Relaxed structures: TiPdIn

Films of TiPdIn with (10-10) faces were cut to different thicknesses. Each has the bulk's composition, and bare surfaces. Indices refer to the conventional cell of the ordered crystal (P-62m). The in-plane lattice was held at the bulk's, and all atoms relaxed.

TiPdIn (P-62m), spin-polarized, relaxed in r2SCAN (doubtful):
{"group": "P-62m", "cell": {"a": 7.658, "c": 3.095}, "sites": [["In", "3g", 0, 0.7102, 0.5], ["Pd", "1a", 0, 0, 0], ["Pd", "2d", "1/3", "2/3", 0.5], ["Ti", "3f", 0, 0.3804, 0]]}

The (10-10) surface of TiPdIn (P-62m), 4.4 Å film, spin-polarized, relaxed in PBEsol:
6
Lattice="7.6221 0 0 0 3.0349 0 0 0 15.753" pbc="T T F"
In 6.634 1.517 6.243
Pd 3.714 1.517 6.901
Ti 1.418 0 7.352
Ti 5.229 0 8.401
Pd 7.525 1.517 8.852
In 2.823 1.517 9.51

The (10-10) surface of TiPdIn (P-62m), 4.4 Å film, spin-polarized, relaxed in r2SCAN (doubtful):
6
Lattice="7.6579 0 0 0 3.095 0 0 0 15.753" pbc="T T F"
In 6.682 1.547 6.255
Pd 3.745 1.547 6.856
Ti 1.394 0 7.384
Ti 5.223 0 8.369
Pd 7.574 1.547 8.897
In 2.853 1.547 9.498

The (10-10) surface of TiPdIn (P-62m), 11.0 Å film, spin-polarized, relaxed in PBEsol:
15
Lattice="7.6221 0 0 0 3.0349 0 0 0 22.3549" pbc="T T F"
In 6.613 1.517 6.308
Pd 3.841 1.517 6.925
Ti 1.401 0 7.18
Ti 5.275 0 8.595
Pd 7.582 1.517 8.964
In 2.664 1.517 9.313
Ti 0.871 0 11.177
Pd 3.82 0 11.177
In 6.01 1.517 11.177
In 2.664 1.517 13.041
Pd 7.582 1.517 13.39
Ti 5.275 0 13.76
Ti 1.401 0 15.175
Pd 3.841 1.517 15.43
In 6.613 1.517 16.047

The (10-10) surface of TiPdIn (P-62m), 17.6 Å film, spin-polarized, relaxed in PBEsol:
24
Lattice="7.6221 0 0 0 3.0349 0 0 0 28.9568" pbc="T T F"
In 6.635 1.517 6.309
Pd 3.856 1.517 6.922
Ti 1.421 0 7.181
Ti 5.287 0 8.585
Pd 7.604 1.517 8.964
In 2.687 1.517 9.317
Ti 0.889 0 11.179
Pd 3.81 0 11.206
In 6.015 1.517 11.157
In 2.665 1.517 13.106
Pd 7.59 1.517 13.374
Ti 5.228 0 13.671
Ti 1.417 0 15.286
Pd 3.779 1.517 15.583
In 6.476 1.517 15.851
Ti 4.7 0 17.778
Pd 7.621 0 17.751
In 2.204 1.517 17.8
In 6.498 1.517 19.64
Pd 3.793 1.517 19.993
Ti 1.476 0 20.372
Ti 5.232 0 21.776
Pd 0.044 1.517 22.034
In 2.824 1.517 22.648

The (10-10) surface of TiPdIn (P-62m), 17.6 Å film, spin-polarized, relaxed in r2SCAN (doubtful):
24
Lattice="7.6579 0 0 0 3.095 0 0 0 28.9568" pbc="T T F"
In 6.67 1.547 6.268
Pd 3.922 1.547 6.884
Ti 1.4 0 7.161
Ti 5.326 0 8.556
Pd 7.631 1.547 8.958
In 2.709 1.547 9.278
Ti 0.878 0 11.163
Pd 3.811 0 11.18
In 6.016 1.547 11.153
In 2.687 1.547 13.087
Pd 7.628 1.547 13.371
Ti 5.261 0 13.68
Ti 1.432 0 15.276
Pd 3.799 1.547 15.586
In 6.516 1.547 15.87
Ti 4.707 0 17.794
Pd 7.64 0 17.777
In 2.187 1.547 17.804
In 6.538 1.547 19.679
Pd 3.802 1.547 19.999
Ti 1.497 0 20.401
Ti 5.229 0 21.796
Pd 0.093 1.547 22.073
In 2.841 1.547 22.688
